Relaxed structures: Lu2Al2GeSi

Films of Lu2Al2GeSi with (100) faces were cut to different thicknesses. Each has the bulk's composition, and bare surfaces. Indices refer to the conventional cell of the ordered crystal (Imm2). On the tetragonal axes of the simpler crystal in which Si and Ge aren't told apart, (100) is of the type {100}. The in-plane lattice was held at the bulk's, and all atoms relaxed.

Lu2Al2GeSi (Imm2), relaxed in PBEsol (GPAW):
{"group": "Imm2", "cell": {"a": 3.957, "b": 3.983, "c": 14.654}, "sites": [["Al", "2a", 0, 0, 0.9555], ["Al", "2b", 0, 0.5, 0.709], ["Ge", "2b", 0, 0.5, 0.5463], ["Lu", "2a", 0, 0, 0.3693], ["Lu", "2b", 0, 0.5, 0.1252], ["Si", "2a", 0, 0, 0.7946]]}

The (100) surface of Lu2Al2GeSi (Imm2), 4.0 Å film, relaxed in PBEsol (GPAW):
12
Lattice="3.9833 0 0 0 14.6538 0 0 0 14.9825" pbc="T T F"
Al 1.992 8.003 6.126
Ge 0 14.065 6.405
Lu 1.992 1.401 6.644
Lu 0 5.853 6.677
Al 0 11.58 6.651
Si 1.992 10.387 7.356
Si 0 3.06 7.626
Al 1.992 4.253 8.332
Lu 0 8.728 8.338
Lu 1.992 13.18 8.305
Ge 1.992 6.738 8.577
Al 0 0.676 8.856

The (100) surface of Lu2Al2GeSi (Imm2), 5.9 Å film, relaxed in PBEsol (GPAW) (doubtful: the cell's symmetry or starting geometry may have kept it from a lower structure):
18
Lattice="3.9833 0 0 0 14.6538 0 0 0 16.965" pbc="T T F"
Al 1.992 7.908 6.096
Ge 0 14.175 6.172
Al 0 11.686 6.372
Si 1.992 10.333 6.641
Lu 1.992 1.656 6.712
Lu 0 5.609 6.678
Al 0 0.39 8.482
Si 0 2.889 8.482
Al 1.992 4.309 8.482
Ge 1.992 6.872 8.482
Lu 0 9.211 8.482
Lu 1.992 12.805 8.482
Lu 1.992 1.656 10.253
Lu 0 5.609 10.287
Si 1.992 10.333 10.324
Al 0 11.686 10.593
Ge 0 14.175 10.793
Al 1.992 7.908 10.869

The (100) surface of Lu2Al2GeSi (Imm2), 7.9 Å film, relaxed in PBEsol (GPAW):
24
Lattice="3.9833 0 0 0 14.6538 0 0 0 18.9474" pbc="T T F"
Al 1.992 7.858 6.028
Ge 0 14.125 6.298
Lu 1.992 1.56 6.628
Lu 0 5.654 6.725
Al 0 11.61 6.739
Si 1.992 10.239 6.893
Si 0 3.073 7.995
Ge 1.992 6.756 8.376
Lu 1.992 13.076 8.402
Al 0 0.652 8.472
Lu 0 9.041 8.504
Al 1.992 4.28 8.759
Al 0 11.607 10.188
Lu 1.992 1.714 10.444
Lu 0 5.749 10.546
Al 1.992 7.979 10.475
Ge 0 14.083 10.572
Si 1.992 10.4 10.952
Si 0 2.912 12.054
Al 1.992 4.283 12.208
Lu 1.992 12.981 12.223
Lu 0 8.887 12.319
Ge 1.992 6.798 12.649
Al 0 0.531 12.919
